Computed properties of NbIr2Cu (I4/mmm)

This crystal was modelled from TaIr2Cu (I4/mmm) by replacing Ta by Nb.

We optimised the atoms and lattice with plane-wave r2SCAN in our DFT code, keeping the symmetry. For comparison we relaxed it with PBEsol (our DFT code).

Computing times, on virtual CPUs of a shared AMD EPYC server
Method | k-points | One run
r2SCAN (our DFT code) | 13×13×13 | 49 s on 1 CPU
PBEsol (our DFT code) | 13×13×13 | 31 s on 1 CPU
TM (VASP) | 13×13×13 | not given
revTPSS (VASP) | 13×13×13 | not given
HSE06 (our DFT code) | 11×11×11 | 36 s on 8 CPUs
PBEsol+DMFT (w2dynamics) | 16×16×16 | not given
One run is the wall time to compute the 4-atom cell from scratch, at fixed geometry with those k-points, plus any analysis of its bands, orbitals and charges, which differs between methods. DMFT's k-points and times are for primitive cells, which can have fewer atoms, and one run covers its bands and all the iterations of its loop.

The plasma energy is the unscreened one, from the bands' slopes on the Fermi surface, which was sampled on a fine grid of its own, and not on the k-mesh. It is not the plasmon's energy, which is shifted by transitions between bands. Among metals that have been measured, Drude fits to optical data mostly come within 10% of such values for simple and noble metals. They are up to about 40% lower for transition metals and their compounds, and lower still for strongly correlated ones. The mean over directions is a root mean square. Spin-orbit coupling can matter with Ir: in tests on metals with 5d elements, it lowered the plasma energy by 5% typically and 17% at most. The resistivity is only the part that phonons cause in a perfect, ordered crystal, by the Boltzmann equation with harmonic phonons and no thermal expansion. In tests, half of 74 compounds measured 1.1 to 2 times r2SCAN's value, or 1.2 to 2.1 times PBEsol's, in part from their defects. A quarter measured more, carbides often several times as much, and a few about a third less than was computed. Spin-orbit coupling is left out, and can matter with Ir: in tests with Ta, W, Re, Ir and Pt, leaving it out put the resistivity 4 to 36% low. The mean over directions is the inverse of the mean conductivity, and is near a polycrystal's value.

data_NbIr2Cu
_symmetry_space_group_name_H-M 'I4/mmm'
_symmetry_Int_Tables_number 139
_cell_length_a 3.983
_cell_length_b 3.983
_cell_length_c 7.293
_cell_angle_alpha 90
_cell_angle_beta 90
_cell_angle_gamma 90
loop_
_atom_site_label
_atom_site_fract_x
_atom_site_fract_y
_atom_site_fract_z
Cu1 0 0 0.5
Nb1 0 0 0
Ir1 0 0.5 0.25

Property | Method and value
Formation energy (eV/atom) | r2SCAN gives −0.427, PBEsol gives −0.364
Volume per atom (Å³) | r2SCAN gives 14.46, PBEsol gives 14.24
Resistivity from phonons at 300 K (mean over directions), in μΩ cm | r2SCAN gives 12.6, PBEsol gives 12.6
Drude plasma energy (mean over directions), in eV | r2SCAN gives 5.69, PBEsol gives 5.72

It has no band gap in r2SCAN. It has none in HSE06 either. Dynamical mean-field theory (PBEsol+DMFT in w2dynamics; U = 3 eV and J = 0.48 eV on Nb d) describes the paramagnet at 600 K. Such results depend on U and J. The paramagnet is a Fermi liquid. It has a mass enhancement of 1.0 and no large unscreened d moment.

At 0 K, r2SCAN finds no imaginary vibration in a supercell of 500 atoms.